GeHfCSn (P3m1)

GeHfCSn was derived from GeSiCSn (P3m1; itself made from SiC by substitution) by replacing Si by Hf.

We optimised the atoms and lattice with plane-wave PBEsol in GPAW, keeping the symmetry. For comparison we relaxed it with the machine-learned potential PET-OMAD-S.

Computing times, on virtual CPUs of a shared server
Method | k-points | One run
PBEsol (GPAW) | 11×11×6 | 67 s on 2 CPUs
PET-OMAD-S | n/a | under 1 s on 1 CPU
One run is the wall time to compute the 4-atom cell from scratch, at fixed geometry with those k-points, plus any analysis of its bands, orbitals and charges, which differs between methods.

The cell's proportions changed by 37% as it relaxed. A machine-learned potential finds that this structure, once disturbed, distorts and gains at least 27 meV per atom. The density of states is a broadened average over interpolated bands, and can be 20% or more from the value at the Fermi level itself. The formation energy's elemental references include diamond-cubic C. The Fermi velocity is from interpolated bands, which at times puts it 10 to 20% too low.

Trigonal, P3m1 (No. 156), with a = 3.390 Å, c = 7.721 Å
C 1c (2/3, 1/3, 0.134)
Hf 1c (2/3, 1/3, 0.406)
Ge 1b (1/3, 2/3, 0.681)
Sn 1b (1/3, 2/3, 0.028)

Property | PBEsol | PET-OMAD-S
Formation energy (eV/atom) | 0.427 | 0.398
Volume per atom (Å³) | 19.21 | 19.17
Bulk modulus (GPa) | n/a | 99
Density of states at E_F (states/eV per atom) | 0.49 | n/a
Mean Fermi velocity (10⁵ m/s) | 3.7 | n/a

It has no band gap in PBEsol.

At 0 K, PET-OMAD-S finds it unstable, with imaginary vibration in a supercell of 64 atoms (down to 51i cm⁻¹). In PBEsol it is unstable against its elements.